Relaxed structures: Pb2TeS

In Pb2TeS, every Pb atom was replaced by Ga or Hg. Each began in the structure of Pb2TeS, and the atoms and the lattice relaxed within its symmetry.

Hg2TeS (R-3m), held on the lattice of Pb2TeS, relaxed in PBEsol (VASP):
{"group": "R-3m", "cell": {"a": 4.363, "c": 21.338}, "sites": [["Hg", "6c", 0, 0, 0.242], ["S", "3b", 0, 0, 0.5], ["Te", "3a", 0, 0, 0]]}
